Crystal record: Cd6SSe4Te (C2)

The starting structure is that of CdSe (F-43m), with 1/6 of the Se replaced by S and 1/6 of the Se replaced by Te in one ordered arrangement.

HSE06: hybrid DFT (our DFT code), gave the structure
r2SCAN: meta-GGA DFT (our DFT code), relaxed for itself
r2SCAN+SOC: meta-GGA DFT (our DFT code), at the HSE06 geometry

Computing times, on virtual CPUs of a shared AMD EPYC server
Method | k-points | One run
HSE06 (our DFT code) | 5×5×3 | 82 s on 8 CPUs
HSE06 (VASP) | 3×3×2 | not given
r2SCAN (our DFT code) | 5×5×3 | 1.8 min on 2 CPUs
SCAN+rVV10 (VASP) | 5×5×3 | not given
r2SCAN+SOC (our DFT code) | 5×5×3 | 2.7 min on 4 CPUs
G0W0@r2SCAN (VASP) | 3×3×2 | not given
One run is the wall time to compute the 12-atom cell from scratch, at fixed geometry with those k-points, plus any analysis of its bands, orbitals and charges, which differs between methods. Semilocal runs correct the energies, forces and stresses of HSE06 (VASP) for a coarse k-mesh, and a single run's time leaves them out.

The formation energy's elemental references include the S8 molecule.

data_Cd6SSe4Te
_symmetry_space_group_name_H-M 'C2'
_symmetry_Int_Tables_number 5
_cell_length_a 13.781
_cell_length_b 6.169
_cell_length_c 8.73
_cell_angle_alpha 90
_cell_angle_beta 108.41
_cell_angle_gamma 90
loop_
_atom_site_label
_atom_site_fract_x
_atom_site_fract_y
_atom_site_fract_z
S1 0 0.2487 0.5
Se1 0.3346 0.2504 0.1742
Se2 0.3312 0.2491 0.6592
Cd1 0.002 0.9964 0.2669
Cd2 0.1619 0.487 0.5797
Cd3 0.1736 0.5173 0.0871
Te1 0 0.251 0

Property | HSE06 | r2SCAN | r2SCAN+SOC
Band gap (eV) | 1.46 | 1.04 | 0.91
Formation energy (eV/atom) | −0.732 | −0.731 | n/a
Volume per atom (Å³) | 29.34 | 29.21 | n/a
Harmonic-mean electron mass (m_e) | n/a | 0.099 | 0.096

In HSE06 the gap is direct; the valence edge is mainly Se p and Te p; the conduction edge is mainly Cd s and Se s. Local-orbital LDA in the program CP2K disagrees on the band gap, giving 0.29 eV. PBEsol in our DFT code disagrees on the band gap, giving 0.50 eV.

At 0 K, PBEsol in our DFT code finds no imaginary vibration at the zone centre.